Relaxed structures: Fe2Rh5Pt

Biaxial strain was applied to Fe2Rh5Pt in the (001) plane. Positive strain is tensile. The atoms and the rest of the lattice relaxed, so that the only stress is the imposed one.

Fe2Rh5Pt (I4/mmm), spin-polarized, relaxed in PBEsol (GPAW):
{"group": "I4/mmm", "cell": {"a": 5.34, "c": 7.552}, "sites": [["Fe", "4c", 0, 0.5, 0], ["Pt", "2b", 0, 0, 0.5], ["Rh", "2a", 0, 0, 0], ["Rh", "8f", 0.25, 0.25, 0.25]]}

Fe2Rh5Pt (I4/mmm), -1.5% biaxial strain in the (001) plane, spin-polarized, relaxed in r2SCAN (VASP):
{"group": "I4/mmm", "cell": {"a": 5.293, "c": 7.717}, "sites": [["Fe", "4c", 0, 0.5, 0], ["Pt", "2b", 0, 0, 0.5], ["Rh", "2a", 0, 0, 0], ["Rh", "8f", 0.25, 0.25, 0.25]]}

Fe2Rh5Pt (I4/mmm), -1.5% biaxial strain in the (001) plane, spin-polarized, relaxed in PBEsol (GPAW):
{"group": "I4/mmm", "cell": {"a": 5.26, "c": 7.673}, "sites": [["Fe", "4c", 0, 0.5, 0], ["Pt", "2b", 0, 0, 0.5], ["Rh", "2a", 0, 0, 0], ["Rh", "8f", 0.25, 0.25, 0.25]]}

Fe2Rh5Pt (I4/mmm), +1.5% biaxial strain in the (001) plane, spin-polarized, relaxed in r2SCAN (VASP):
{"group": "I4/mmm", "cell": {"a": 5.455, "c": 7.458}, "sites": [["Fe", "4c", 0, 0.5, 0], ["Pt", "2b", 0, 0, 0.5], ["Rh", "2a", 0, 0, 0], ["Rh", "8f", 0.25, 0.25, 0.25]]}

Fe2Rh5Pt (I4/mmm), +1.5% biaxial strain in the (001) plane, spin-polarized, relaxed in PBEsol (GPAW):
{"group": "I4/mmm", "cell": {"a": 5.42, "c": 7.431}, "sites": [["Fe", "4c", 0, 0.5, 0], ["Pt", "2b", 0, 0, 0.5], ["Rh", "2a", 0, 0, 0], ["Rh", "8f", 0.25, 0.25, 0.25]]}

Fe2Rh5Pt (I4/mmm), +3% biaxial strain in the (001) plane, spin-polarized, relaxed in r2SCAN (VASP):
{"group": "I4/mmm", "cell": {"a": 5.535, "c": 7.332}, "sites": [["Fe", "4c", 0, 0.5, 0], ["Pt", "2b", 0, 0, 0.5], ["Rh", "2a", 0, 0, 0], ["Rh", "8f", 0.25, 0.25, 0.25]]}

Fe2Rh5Pt (I4/mmm), +3% biaxial strain in the (001) plane, spin-polarized, relaxed in PBEsol (GPAW):
{"group": "I4/mmm", "cell": {"a": 5.5, "c": 7.315}, "sites": [["Fe", "4c", 0, 0.5, 0], ["Pt", "2b", 0, 0, 0.5], ["Rh", "2a", 0, 0, 0], ["Rh", "8f", 0.25, 0.25, 0.25]]}

Fe2Rh5Pt (I4/mmm), +3% biaxial strain in the (001) plane, other dimensions held, spin-polarized, relaxed in r2SCAN (VASP):
{"group": "I4/mmm", "cell": {"a": 5.535, "c": 7.587}, "sites": [["Fe", "4c", 0, 0.5, 0], ["Pt", "2b", 0, 0, 0.5], ["Rh", "2a", 0, 0, 0], ["Rh", "8f", 0.25, 0.25, 0.25]]}

Fe2Rh5Pt (I4/mmm), +3% biaxial strain in the (001) plane, other dimensions held, spin-polarized, relaxed in PBEsol (GPAW):
{"group": "I4/mmm", "cell": {"a": 5.5, "c": 7.552}, "sites": [["Fe", "4c", 0, 0.5, 0], ["Pt", "2b", 0, 0, 0.5], ["Rh", "2a", 0, 0, 0], ["Rh", "8f", 0.25, 0.25, 0.25]]}
